Relaxed structures: Ba2ZrTiO6

A uniaxial stress strained Ba2ZrTiO6 along [111]. Positive strain is tensile. The atoms and the rest of the lattice relaxed, so that the only stress is the imposed one.

Ba2ZrTiO6 (Fm-3m), relaxed in TM (VASP):
{"group": "Fm-3m", "cell": {"a": 8.199}, "sites": [["Ba", "8c", 0.25, 0.25, 0.25], ["O", "24e", 0, 0, 0.2429], ["Ti", "4a", 0, 0, 0], ["Zr", "4b", 0, 0, 0.5]]}

Ba2ZrTiO6 (Fm-3m), relaxed in optB88-vdW (CP2K):
{"group": "Fm-3m", "cell": {"a": 8.26}, "sites": [["Ba", "8c", 0.25, 0.25, 0.25], ["O", "24e", 0, 0, 0.2428], ["Ti", "4a", 0, 0, 0], ["Zr", "4b", 0, 0, 0.5]]}

Ba2ZrTiO6 (Fm-3m), -1.5% uniaxial strain along [111], relaxed in PBEsol (our DFT code):
{"group": "R-3m", "cell": {"a": 5.78, "c": 13.891}, "sites": [["Ba", "6c", 0, 0, 0.2495], ["O", "18h", 0.0101, 0.505, 0.7478], ["Ti", "3a", 0, 0, 0], ["Zr", "3b", 0, 0, 0.5]]}

Ba2ZrTiO6 (Fm-3m), -1.5% uniaxial strain along [111], relaxed in TM (VASP):
{"group": "R-3m", "cell": {"a": 5.82, "c": 13.988}, "sites": [["Ba", "6c", 0, 0, 0.2496], ["O", "18h", 0.0098, 0.5049, 0.7478], ["Ti", "3a", 0, 0, 0], ["Zr", "3b", 0, 0, 0.5]]}

Ba2ZrTiO6 (Fm-3m), -1.5% uniaxial strain along [111], relaxed in optB88-vdW (CP2K):
{"group": "R-3m", "cell": {"a": 5.862, "c": 14.093}, "sites": [["Ba", "6c", 0, 0, 0.2496], ["O", "18h", 0.01, 0.505, 0.7477], ["Ti", "3a", 0, 0, 0], ["Zr", "3b", 0, 0, 0.5]]}

Ba2ZrTiO6 (Fm-3m), -0.75% uniaxial strain along [111], relaxed in r2SCAN (our DFT code):
{"group": "R-3m", "cell": {"a": 5.802, "c": 14.08}, "sites": [["Ba", "6c", 0, 0, 0.2498], ["O", "18h", 0.01, 0.505, 0.7476], ["Ti", "3a", 0, 0, 0], ["Zr", "3b", 0, 0, 0.5]]}

Ba2ZrTiO6 (Fm-3m), -0.75% uniaxial strain along [111], relaxed in PBEsol (our DFT code):
{"group": "R-3m", "cell": {"a": 5.768, "c": 13.997}, "sites": [["Ba", "6c", 0, 0, 0.2497], ["O", "18h", 0.0099, 0.5049, 0.7477], ["Ti", "3a", 0, 0, 0], ["Zr", "3b", 0, 0, 0.5]]}

Ba2ZrTiO6 (Fm-3m), -0.75% uniaxial strain along [111], relaxed in TM (VASP):
{"group": "R-3m", "cell": {"a": 5.809, "c": 14.095}, "sites": [["Ba", "6c", 0, 0, 0.2498], ["O", "18h", 0.0096, 0.5048, 0.7477], ["Ti", "3a", 0, 0, 0], ["Zr", "3b", 0, 0, 0.5]]}

Ba2ZrTiO6 (Fm-3m), -0.75% uniaxial strain along [111], relaxed in optB88-vdW (CP2K):
{"group": "R-3m", "cell": {"a": 5.851, "c": 14.2}, "sites": [["Ba", "6c", 0, 0, 0.2498], ["O", "18h", 0.0098, 0.5049, 0.7476], ["Ti", "3a", 0, 0, 0], ["Zr", "3b", 0, 0, 0.5]]}

Ba2ZrTiO6 (Fm-3m), +0.75% uniaxial strain along [111], relaxed in r2SCAN (our DFT code):
{"group": "R-3m", "cell": {"a": 5.781, "c": 14.293}, "sites": [["Ba", "6c", 0, 0, 0.2497], ["O", "18h", 0.0096, 0.5048, 0.2475], ["Ti", "3b", 0, 0, 0.5], ["Zr", "3a", 0, 0, 0]]}

Ba2ZrTiO6 (Fm-3m), +0.75% uniaxial strain along [111], relaxed in PBEsol (our DFT code):
{"group": "R-3m", "cell": {"a": 5.747, "c": 14.208}, "sites": [["Ba", "6c", 0, 0, 0.2503], ["O", "18h", 0.0095, 0.5047, 0.7475], ["Ti", "3a", 0, 0, 0], ["Zr", "3b", 0, 0, 0.5]]}

Ba2ZrTiO6 (Fm-3m), +0.75% uniaxial strain along [111], relaxed in TM (VASP):
{"group": "R-3m", "cell": {"a": 5.787, "c": 14.308}, "sites": [["Ba", "6c", 0, 0, 0.2498], ["O", "18h", 0.0092, 0.5046, 0.2476], ["Ti", "3b", 0, 0, 0.5], ["Zr", "3a", 0, 0, 0]]}

Ba2ZrTiO6 (Fm-3m), +0.75% uniaxial strain along [111], relaxed in optB88-vdW (CP2K):
{"group": "R-3m", "cell": {"a": 5.831, "c": 14.414}, "sites": [["Ba", "6c", 0, 0, 0.2498], ["O", "18h", 0.0095, 0.5047, 0.2475], ["Ti", "3b", 0, 0, 0.5], ["Zr", "3a", 0, 0, 0]]}

Ba2ZrTiO6 (Fm-3m), +1.5% uniaxial strain along [111], relaxed in r2SCAN (our DFT code):
{"group": "R-3m", "cell": {"a": 5.771, "c": 14.399}, "sites": [["Ba", "6c", 0, 0, 0.2495], ["O", "18h", 0.0094, 0.5047, 0.2474], ["Ti", "3b", 0, 0, 0.5], ["Zr", "3a", 0, 0, 0]]}

Ba2ZrTiO6 (Fm-3m), +1.5% uniaxial strain along [111], relaxed in PBEsol (our DFT code):
{"group": "R-3m", "cell": {"a": 5.736, "c": 14.314}, "sites": [["Ba", "6c", 0, 0, 0.2494], ["O", "18h", 0.0093, 0.5046, 0.2474], ["Ti", "3b", 0, 0, 0.5], ["Zr", "3a", 0, 0, 0]]}

Ba2ZrTiO6 (Fm-3m), +1.5% uniaxial strain along [111], relaxed in TM (VASP):
{"group": "R-3m", "cell": {"a": 5.777, "c": 14.414}, "sites": [["Ba", "6c", 0, 0, 0.2495], ["O", "18h", 0.009, 0.5045, 0.2475], ["Ti", "3b", 0, 0, 0.5], ["Zr", "3a", 0, 0, 0]]}

Ba2ZrTiO6 (Fm-3m), +1.5% uniaxial strain along [111], relaxed in optB88-vdW (CP2K):
{"group": "R-3m", "cell": {"a": 5.821, "c": 14.522}, "sites": [["Ba", "6c", 0, 0, 0.2505], ["O", "18h", 0.0093, 0.5046, 0.7474], ["Ti", "3a", 0, 0, 0], ["Zr", "3b", 0, 0, 0.5]]}

Ba2ZrTiO6 (Fm-3m), +1.5% uniaxial strain along [111], other dimensions held, relaxed in r2SCAN (our DFT code):
{"group": "R-3m", "cell": {"a": 5.792, "c": 14.399}, "sites": [["Ba", "6c", 0, 0, 0.2504], ["O", "18h", 0.0094, 0.5047, 0.7474], ["Ti", "3a", 0, 0, 0], ["Zr", "3b", 0, 0, 0.5]]}

Ba2ZrTiO6 (Fm-3m), +1.5% uniaxial strain along [111], other dimensions held, relaxed in TM (VASP):
{"group": "R-3m", "cell": {"a": 5.798, "c": 14.414}, "sites": [["Ba", "6c", 0, 0, 0.2504], ["O", "18h", 0.0091, 0.5045, 0.7475], ["Ti", "3a", 0, 0, 0], ["Zr", "3b", 0, 0, 0.5]]}

Ba2ZrTiO6 (Fm-3m), +1.5% uniaxial strain along [111], other dimensions held, relaxed in optB88-vdW (CP2K):
{"group": "R-3m", "cell": {"a": 5.841, "c": 14.522}, "sites": [["Ba", "6c", 0, 0, 0.2496], ["O", "18h", 0.0093, 0.5046, 0.2475], ["Ti", "3b", 0, 0, 0.5], ["Zr", "3a", 0, 0, 0]]}
